Relaxed structures: La2TiMoN4

In La2TiMoN4, every Ti atom was replaced by V or Ge. Each began in the structure of La2TiMoN4, and the atoms and the lattice relaxed within its symmetry.

La2TiMoN4 (P-6m2), relaxed in PBE (Quantum ESPRESSO):
{"group": "P-6m2", "cell": {"a": 3.199, "c": 11.769}, "sites": [["La", "2i", "2/3", "1/3", 0.2404], ["Mo", "1d", "1/3", "2/3", 0.5], ["N", "2g", 0, 0, 0.3981], ["N", "2h", "1/3", "2/3", 0.1023], ["Ti", "1a", 0, 0, 0]]}

La2TiMoN4 (P-6m2), relaxed in LAK (VASP):
{"group": "P-6m2", "cell": {"a": 3.231, "c": 11.85}, "sites": [["La", "2i", "2/3", "1/3", 0.2404], ["Mo", "1d", "1/3", "2/3", 0.5], ["N", "2g", 0, 0, 0.3975], ["N", "2h", "1/3", "2/3", 0.1033], ["Ti", "1a", 0, 0, 0]]}

La2VMoN4 (P-6m2), relaxed in PBE (CP2K):
{"group": "P-6m2", "cell": {"a": 3.131, "c": 11.965}, "sites": [["La", "2i", "2/3", "1/3", 0.2419], ["Mo", "1d", "1/3", "2/3", 0.5], ["N", "2g", 0, 0, 0.3988], ["N", "2h", "1/3", "2/3", 0.0965], ["V", "1a", 0, 0, 0]]}

La2GeMoN4 (P-6m2), unstable to distortion according to a learned potential, relaxed in PBE (Quantum ESPRESSO):
{"group": "P-6m2", "cell": {"a": 3.35, "c": 11.986}, "sites": [["Ge", "1a", 0, 0, 0], ["La", "2i", "2/3", "1/3", 0.2479], ["Mo", "1d", "1/3", "2/3", 0.5], ["N", "2g", 0, 0, 0.4002], ["N", "2h", "1/3", "2/3", 0.1332]]}

La2GeMoN4 (P-6m2), unstable to distortion according to a learned potential, relaxed in LAK (VASP):
{"group": "P-6m2", "cell": {"a": 3.389, "c": 12.203}, "sites": [["Ge", "1a", 0, 0, 0], ["La", "2i", "2/3", "1/3", 0.2457], ["Mo", "1d", "1/3", "2/3", 0.5], ["N", "2g", 0, 0, 0.4002], ["N", "2h", "1/3", "2/3", 0.1371]]}

La2VMoN4 (P-6m2), held on the lattice of La2TiMoN4, relaxed in PBEsol (VASP):
{"group": "P-6m2", "cell": {"a": 3.149, "c": 11.697}, "sites": [["La", "2i", "2/3", "1/3", 0.242], ["Mo", "1d", "1/3", "2/3", 0.5], ["N", "2g", 0, 0, 0.3985], ["N", "2h", "1/3", "2/3", 0.0974], ["V", "1a", 0, 0, 0]]}

La2VMoN4 (P-6m2), held on the lattice of La2TiMoN4, relaxed in PBE (CP2K):
{"group": "P-6m2", "cell": {"a": 3.212, "c": 11.788}, "sites": [["La", "2i", "2/3", "1/3", 0.2423], ["Mo", "1d", "1/3", "2/3", 0.5], ["N", "2g", 0, 0, 0.3985], ["N", "2h", "1/3", "2/3", 0.098], ["V", "1a", 0, 0, 0]]}
